Hf3Mo2WN6 (P3)

Hf3Mo2WN6 was derived from HfWN2 (P-6; itself made from TaN by substitution) by replacing 66.7% of the W by Mo in an ordered pattern.

How was it computed?
The geometry is from PBE (VASP, 520 eV cutoff) under symmetry constraints. Values from the machine-learned potential MACE-MPA-0 follow a separate relaxation.

Computing times, on virtual CPUs of a shared server
Method | k-points | One run
PBE (VASP) | 7×7×5 | 3.4 min on 2 CPUs
r2SCAN (VASP) | 7×7×5 | 5.4 min on 4 CPUs
MACE-MPA-0 | n/a | under 1 s on 1 CPU
One run is the wall time to compute the 12-atom cell from scratch, at fixed geometry with those k-points, plus any analysis of its bands, orbitals and charges, which differs between methods.

The density of states is a broadened average over interpolated bands, and can be 20% or more from the value at the Fermi level itself.

What does the calculation predict?
Property | PBE | MACE-MPA-0
Formation energy (eV/atom) | −1.050 | −0.865
Volume per atom (Å³) | 11.64 | 11.53
Bulk modulus (GPa) | n/a | 240
Density of states within 0.4 eV of E_F (states/eV per atom) | 0.18 | n/a

It has no band gap in PBE. Local-orbital PBEsol in the program SIESTA disagrees on the formation energy, giving −1.451 eV/atom.

What is known of its stability?
At 0 K, MACE-MPA-0 finds no imaginary vibration in a supercell of 48 atoms. Its PBE energy of mixing from HfWN2 and HfMoN2 in the P-6 structure is −8 meV/atom.

Where are the atoms?
The crystal is trigonal (P3). Its primitive cell in extended XYZ format, in Å:
12
Lattice="-2.6278 -4.5515 0 5.2556 0 0 0 0 5.8389" pbc="T T T"
N -1.008 -1.852 5.827
N 1.528 -2.753 5.827
N -0.52 -4.498 5.827
N -0.973 -1.768 2.93
N 1.583 -2.825 2.93
N -0.61 -4.51 2.93
Hf 0 0 5.826
Hf 2.628 -1.517 1.464
Hf 2.628 -1.517 4.374
Mo 0 -3.034 1.477
Mo 0 0 2.939
W 0 -3.034 4.359